Relaxed structures: Y3Sc3In2N8

One point defect at a time was put into Y3Sc3In2N8: In vacancy (site 2 of 2); Sc interstitial; Y interstitial. The perfect cell has 32 atoms. Its lattice was held, and the atoms relaxed.

Y3Sc3In2N8 (Pm), relaxed in r2SCAN+D3(BJ)-ATM:
{"group": "Pm", "cell": {"a": 6.593, "b": 3.318, "c": 9.95, "beta": 109.21}, "sites": [["In", "1a", 0.7521, 0, 0.4955], ["In", "1b", 0.1281, 0.5, 0.7508], ["N", "1a", 0.112, 0, 0.2503], ["N", "1a", 0.3726, 0, 0.7424], ["N", "1a", 0.6358, 0, 0.2501], ["N", "1a", 0.8857, 0, 0.7498], ["N", "1b", 0.0024, 0.5, 0.4939], ["N", "1b", 0.2393, 0.5, 0.0035], ["N", "1b", 0.4815, 0.5, 0.4997], ["N", "1b", 0.7644, 0.5, 0.0053], ["Sc", "1a", 0.0014, 0, 0.0058], ["Sc", "1a", 0.2395, 0, 0.5018], ["Sc", "1b", 0.8791, 0.5, 0.2519], ["Y", "1a", 0.4998, 0, 0.9998], ["Y", "1b", 0.3743, 0.5, 0.2553], ["Y", "1b", 0.632, 0.5, 0.7442]]}

A neutral In vacancy (site 2 of 2) in Y3Sc3In2N8 (Pm), 32-atom cell, spin-polarized, relaxed in r2SCAN:
31
Lattice="0 6.6495 0 -6.6087 3.3248 -0.0072 3.3145 0 9.4219" pbc="T T T"
N -1.612 1.662 0.046
Sc -0.015 3.331 0.034
N -5.045 4.987 0.023
Sc -0.015 6.644 0.034
N -1.572 4.987 0.051
N -5.077 8.312 0.133
Sc -1.639 1.662 2.333
N -3.234 3.34 2.337
Sc -1.64 4.987 2.339
N -3.234 6.634 2.337
N -0.089 3.329 2.352
Y -4.977 4.987 2.413
N -0.089 6.645 2.352
Y -4.981 8.312 2.433
N -1.586 1.662 4.535
N 1.487 1.662 4.706
In -3.223 3.3 4.695
N -1.623 4.987 4.673
N 1.64 4.987 4.713
In -3.223 6.675 4.695
Sc -0.113 3.275 4.762
Sc -0.113 6.699 4.762
Y 1.59 1.662 7.005
N 0.119 3.444 6.976
Y 1.891 4.987 7.019
N 0.119 6.531 6.976
N -3.282 3.452 7.108
In -1.613 4.987 7.058
N -3.282 6.522 7.108
Y -0.034 3.32 9.362
Y -0.034 6.654 9.362

A neutral In vacancy (site 2 of 2) in Y3Sc3In2N8 (Pm), 32-atom cell, spin-polarized, relaxed in PBEsol (doubtful):
31
Lattice="0 6.6139 0 -6.5614 3.307 -0.0081 3.2921 0 9.3683" pbc="T T T"
Sc -0.005 3.32 0.021
N -5.015 4.96 0.042
Sc -0.005 6.601 0.021
N -1.607 1.653 0.051
N -1.562 4.96 0.05
N -5.043 8.267 0.136
Sc -1.624 1.653 2.308
N -3.206 3.322 2.315
N -0.089 3.31 2.342
Sc -1.629 4.96 2.321
N -3.206 6.599 2.315
N -0.089 6.611 2.342
Y -4.936 4.96 2.394
Y -4.94 8.267 2.411
N -1.57 1.653 4.508
N -1.602 4.96 4.628
N 1.461 1.653 4.679
In -3.2 3.282 4.682
Sc -0.107 3.268 4.733
N 1.595 4.96 4.691
In -3.2 6.639 4.682
Sc -0.107 6.653 4.733
N 0.125 3.431 6.935
N 0.125 6.489 6.935
Y 1.585 1.653 6.971
In -1.601 4.96 7.028
Y 1.886 4.96 6.981
N -3.259 3.437 7.075
N -3.259 6.483 7.075
Y -0.039 3.298 9.303
Y -0.039 6.623 9.303

A neutral In vacancy (site 2 of 2) in Y3Sc3In2N8 (Pm), 32-atom cell, spin-polarized, relaxed in r2SCAN+D3(BJ)-ATM:
31
Lattice="0 6.6359 0 -6.5928 3.3179 -0.0077 3.3073 0 9.4001" pbc="T T T"
N -1.607 1.659 0.046
Sc -0.015 3.323 0.034
N -5.033 4.977 0.023
Sc -0.015 6.63 0.034
N -1.569 4.977 0.051
N -5.066 8.295 0.128
Sc -1.636 1.659 2.328
N -3.226 3.332 2.331
N -0.089 3.322 2.347
Sc -1.636 4.977 2.334
N -3.226 6.621 2.331
N -0.089 6.632 2.347
Y -4.964 4.977 2.405
Y -4.969 8.295 2.425
N -1.583 1.659 4.529
N 1.489 1.659 4.696
In -3.217 3.294 4.684
N -1.618 4.977 4.661
N 1.632 4.977 4.702
In -3.217 6.66 4.684
Sc -0.112 3.27 4.75
Sc -0.112 6.684 4.75
Y 1.586 1.659 6.99
N 0.118 3.436 6.959
In -1.606 4.977 7.041
Y 1.888 4.977 7.003
N 0.118 6.518 6.959
N -3.27 3.444 7.092
N -3.27 6.509 7.092
Y -0.034 3.313 9.339
Y -0.034 6.641 9.339

A neutral Sc interstitial in Y3Sc3In2N8 (Pm), 32-atom cell, relaxed in r2SCAN:
33
Lattice="0 6.6495 0 -6.6087 3.3248 -0.0072 3.3145 0 9.4219" pbc="T T T"
Y -3.255 6.7 0.032
N -1.551 1.695 0.083
Y -3.172 3.375 0.15
Sc -0.02 3.375 0.132
N -4.991 4.984 0.113
N -1.551 5.055 0.083
N -4.991 8.416 0.113
Sc -0.059 6.7 0.16
Y -5.017 5.018 2.314
N -3.287 6.7 2.316
Y -5.017 8.382 2.314
Sc -1.646 1.7 2.441
N -3.217 3.375 2.426
N -0.097 3.375 2.42
Sc -1.646 5.05 2.441
N -0.111 6.7 2.357
In -3.93 6.7 4.369
Sc 0.222 6.7 4.541
N 1.484 1.623 4.643
N 1.484 5.128 4.643
N -1.528 1.771 4.689
In -3.196 3.375 4.674
Sc -0.154 3.375 4.695
N -1.528 4.979 4.689
Sc -1.916 6.7 5.748
Y 1.791 1.743 7.022
Y 1.791 5.007 7.022
N -0.036 6.7 6.963
N -3.201 3.375 7.077
N 0.111 3.375 7.077
In -1.529 4.825 7.44
N -3.076 6.7 7.413
In -1.529 8.574 7.44

A neutral Sc interstitial in Y3Sc3In2N8 (Pm), 32-atom cell, relaxed in PBEsol:
33
Lattice="0 6.6139 0 -6.5614 3.307 -0.0081 3.2921 0 9.3683" pbc="T T T"
Y -3.24 6.664 0.034
N -1.546 1.688 0.083
Sc -0.026 3.357 0.136
N -4.969 4.968 0.116
N -1.546 5.026 0.083
N -4.969 8.36 0.116
Y -3.158 3.357 0.15
Sc -0.059 6.664 0.164
Y -4.979 4.992 2.302
N -3.248 6.664 2.288
N -0.101 6.664 2.344
Y -4.979 8.337 2.302
Sc -1.632 1.69 2.418
N -3.201 3.357 2.411
N -0.098 3.357 2.4
Sc -1.632 5.024 2.418
In -3.869 6.664 4.321
Sc 0.231 6.664 4.504
N 1.483 1.642 4.64
N 1.483 5.073 4.64
N -1.51 1.749 4.656
In -3.166 3.357 4.653
Sc -0.134 3.357 4.657
N -1.51 4.965 4.656
Sc -1.876 6.664 5.733
N -0.039 6.664 6.908
Y 1.767 1.727 7.001
N -3.186 3.357 7.035
N 0.118 3.357 7.032
Y 1.767 4.987 7.001
N -3.094 6.664 7.333
In -1.522 4.79 7.402
In -1.522 8.538 7.402

A neutral Sc interstitial in Y3Sc3In2N8 (Pm), 32-atom cell, relaxed in r2SCAN+D3(BJ)-ATM:
33
Lattice="0 6.6359 0 -6.5928 3.3179 -0.0077 3.3073 0 9.4001" pbc="T T T"
Y -3.248 6.686 0.03
N -1.547 1.692 0.083
Y -3.165 3.368 0.148
Sc -0.02 3.368 0.133
N -4.98 4.974 0.111
N -1.547 5.045 0.083
N -4.98 8.398 0.111
Sc -0.058 6.686 0.157
Y -5.004 5.007 2.308
N -3.277 6.686 2.31
Y -5.004 8.365 2.308
Sc -1.643 1.696 2.434
N -3.21 3.368 2.42
N -0.097 3.368 2.415
Sc -1.643 5.04 2.434
N -0.112 6.686 2.352
In -3.919 6.686 4.357
Sc 0.22 6.686 4.532
N 1.482 1.62 4.635
N 1.482 5.117 4.635
N -1.526 1.768 4.679
In -3.19 3.368 4.665
Sc -0.151 3.368 4.685
N -1.526 4.968 4.679
Sc -1.911 6.686 5.735
N -0.034 6.686 6.946
Y 1.789 1.739 7.007
Y 1.789 4.997 7.007
N -3.192 3.368 7.061
N 0.112 3.368 7.058
In -1.524 4.816 7.419
N -3.068 6.686 7.395
In -1.524 8.557 7.419

A neutral Y interstitial in Y3Sc3In2N8 (Pm), 32-atom cell, relaxed in r2SCAN:
33
Lattice="0 6.6495 0 -6.6087 3.3248 -0.0072 3.3145 0 9.4219" pbc="T T T"
N -1.627 1.68 0.077
N -5.102 4.898 0.091
N -1.627 4.97 0.077
Sc -0.007 6.65 0.1
N -5.102 8.401 0.091
Y -3.052 6.65 0.233
Sc -0.404 3.325 0.466
N -3.289 3.325 2.332
Sc -1.689 1.647 2.42
Y -5.008 4.978 2.353
Sc -1.689 5.002 2.42
N -3.256 6.65 2.426
N -0.111 6.65 2.385
Y -5.008 8.321 2.353
N -0.137 3.325 2.462
N -1.64 1.678 4.527
In -3.446 3.325 4.526
Sc 0.051 3.325 4.546
N -1.64 4.972 4.527
In -3.359 6.65 4.595
Sc -0.062 6.65 4.57
N 1.504 1.629 4.696
N 1.504 5.02 4.696
In -1.557 4.726 6.576
In -1.557 8.573 6.576
N -3.382 6.65 6.766
N -3.23 3.325 6.939
N 0.058 3.325 6.922
Y 1.68 1.645 7.022
Y 1.68 5.005 7.022
N -0.139 6.65 6.973
Y -1.921 6.65 8.289
Y -0.096 3.325 9.393

A neutral Y interstitial in Y3Sc3In2N8 (Pm), 32-atom cell, relaxed in PBEsol:
33
Lattice="0 6.6139 0 -6.5614 3.307 -0.0081 3.2921 0 9.3683" pbc="T T T"
N -1.614 1.671 0.08
N -5.068 4.873 0.096
N -1.614 4.943 0.08
Sc -0.011 6.614 0.102
N -5.068 8.354 0.096
Y -3.038 6.614 0.229
Sc -0.391 3.307 0.46
N -3.266 3.307 2.307
Y -4.972 4.951 2.341
Y -4.972 8.277 2.341
Sc -1.677 1.64 2.399
N -0.137 3.307 2.446
Sc -1.677 4.974 2.399
N -3.234 6.614 2.404
N -0.11 6.614 2.37
N -1.623 1.672 4.49
In -3.428 3.307 4.497
Sc 0.052 3.307 4.523
N -1.623 4.942 4.49
Sc -0.064 6.614 4.544
In -3.344 6.614 4.564
N 1.478 1.62 4.674
N 1.478 4.994 4.674
In -1.538 4.698 6.533
In -1.538 8.53 6.533
N -3.36 6.614 6.725
N -3.208 3.307 6.921
N 0.078 3.307 6.888
N -0.126 6.614 6.936
Y 1.672 1.634 6.992
Y 1.672 4.98 6.992
Y -1.901 6.614 8.235
Y -0.093 3.307 9.339

A neutral Y interstitial in Y3Sc3In2N8 (Pm), 32-atom cell, relaxed in r2SCAN+D3(BJ)-ATM:
33
Lattice="0 6.6359 0 -6.5928 3.3179 -0.0077 3.3073 0 9.4001" pbc="T T T"
N -1.622 1.676 0.075
N -5.089 4.885 0.088
N -1.622 4.96 0.075
Sc -0.007 6.636 0.094
N -5.089 8.387 0.088
Y -3.046 6.636 0.231
Sc -0.401 3.318 0.463
N -3.279 3.318 2.325
Y -4.996 4.968 2.346
Y -4.996 8.304 2.346
Sc -1.684 1.644 2.413
Sc -1.684 4.992 2.413
N -3.248 6.636 2.42
N -0.112 6.636 2.378
N -0.136 3.318 2.457
N -1.638 1.675 4.518
In -3.435 3.318 4.515
Sc 0.05 3.318 4.537
N -1.638 4.961 4.518
In -3.352 6.636 4.584
Sc -0.062 6.636 4.561
N 1.501 1.626 4.686
N 1.501 5.01 4.686
In -1.554 4.718 6.564
In -1.554 8.554 6.564
N -3.371 6.636 6.752
N -3.222 3.318 6.929
N 0.058 3.318 6.907
Y 1.676 1.641 7.008
Y 1.676 4.995 7.008
N -0.138 6.636 6.953
Y -1.914 6.636 8.273
Y -0.093 3.318 9.37
